Al3As2Sb (Imm2)

The starting structure is that of AlAs (F-43m), with 1/3 of the As replaced by Sb in one ordered arrangement.

How was it computed?
Structure relaxed by PBE in the program GPAW. Also run on that structure: the hybrid HSE06@PBE (GPAW). Relaxed separately: the machine-learned potential PET-OMAD-S.

Computing times, on virtual CPUs of a shared server
Method | k-points | One run
PBE (GPAW) | 6×6×6 | 89 s on 2 CPUs
HSE06@PBE (GPAW) | 3×3×3 | 61 s on 2 CPUs
PET-OMAD-S | n/a | under 1 s on 1 CPU
One run is the wall time to compute the 6-atom cell from scratch, at fixed geometry with those k-points, plus any analysis of its bands, orbitals and charges, which differs between methods.

The HSE06@PBE k-mesh misses a band edge, which was reached by a step of 0.22 eV along the PBE bands. A review of the runs doubts the band gap from HSE06@PBE (GPAW), as the step to a band edge, which was taken from another method's bands, may not hold here.

Where are the atoms?
The crystal is orthorhombic, Imm2 (No. 44), with a = 4.171 Å, b = 12.504 Å, c = 5.889 Å. Its sites are Al 4d (0, 0.3244, 0.012), 2a (0, 0, 0.976); As 4d (0, 0.1686, 0.749); Sb 2b (1/2, 0, 0.252).

What is known of its stability?
At 0 K, PET-OMAD-S finds no imaginary vibration in a supercell of 24 atoms.

What does the calculation predict?
Property | Method and value
Band gap (eV) | PBE gives 1.14, HSE06@PBE gives 1.78
Formation energy (eV/atom) | PBE gives −0.363, PET-OMAD-S gives −0.311
Volume per atom (Å³) | PBE gives 25.60, PET-OMAD-S gives 24.81
Bulk modulus (GPa) | PET-OMAD-S gives 61
Harmonic-mean electron mass (m_e) | PBE gives 0.341

In PBE the gap is nearly direct; the valence edge is mainly Sb p and As p; the conduction edge is mainly Al p and As s.